Computed properties of BaIn2O4 (I41/amd)

BaIn2O4 was built from BaAu2O4 (I41/a) by replacing Au by In.

The DFT code relaxed the cell in r2SCAN, with the DFT code's soft PAW datasets, plane waves to 500 eV, Gaussian smearing of 0.02 eV. A copy was also relaxed with the hybrid HSE06 and PBEsol.

Computing times, on virtual CPUs of a shared AMD EPYC server
Method | k-points | One run
r2SCAN | 5×5×5 | 46 s on 1 CPU
PBEsol | 5×5×5 | 21 s on 1 CPU
r2SCAN+D3(BJ)-ATM | 5×5×5 | 21 s on 1 CPU
HSE06 | 3×3×3 | 65 s on 1 CPU
HISS+SOC | 3×3×3 | 2.4 min on 4 CPUs
One run is the wall time to compute the 14-atom cell from scratch, at fixed geometry with those k-points, plus any analysis of its bands, orbitals and charges, which differs between methods. Semilocal runs correct the energies, forces and stresses of HSE06 and HISS+SOC for a coarse k-mesh, and a single run's time leaves them out.

An atom moved by 1.2 Å as the cell relaxed, so its bonds may not be those that it was built with. To within 0.02 Å, the relaxed crystal has the higher symmetry Fd-3m. In a test of crystals so near a higher symmetry, about one in twenty had stopped over 1 meV per atom short of its minimum. The HSE06 k-mesh is coarse, which can put its gap about 0.05 eV off.

Property | Method and value
Band gap (eV) | r2SCAN gives 2.14, HSE06 gives 3.10, PBEsol gives 1.63
Formation energy (eV/atom) | r2SCAN gives −2.105, HSE06 gives −1.905, PBEsol gives −1.930
Volume per atom (Å³) | r2SCAN gives 16.07, HSE06 gives 15.97, PBEsol gives 15.95
Mean static permittivity | r2SCAN gives 10.7, PBEsol gives 11.2

In r2SCAN the gap is indirect; the valence edge is mainly O p. The hybrid HISS+SOC in a DFT program disagrees on the band gap, giving 3.92 eV.

At 0 K, r2SCAN finds no imaginary vibration at the zone centre.

The crystal is tetragonal (I41/amd). Its primitive cell in extended XYZ format, in Å:
14
Lattice="4.8262 -3.4137 3.4137 4.8262 3.4137 -3.4137 -4.8262 3.4137 3.4137" pbc="T T T"
O 3.829 0 1.41
O 3.41 3.414 -1.41
O 1.416 2.004 0
O 5.824 1.41 0
O -0.997 3.414 2.004
O 3.41 3.414 1.41
O 1.416 4.824 0
O 0.997 2.004 3.414
Ba 2.413 0 3.414
Ba 0 0 0
In 6.033 0 1.707
In 3.62 1.707 0
In 1.207 3.414 1.707
In -1.207 1.707 3.414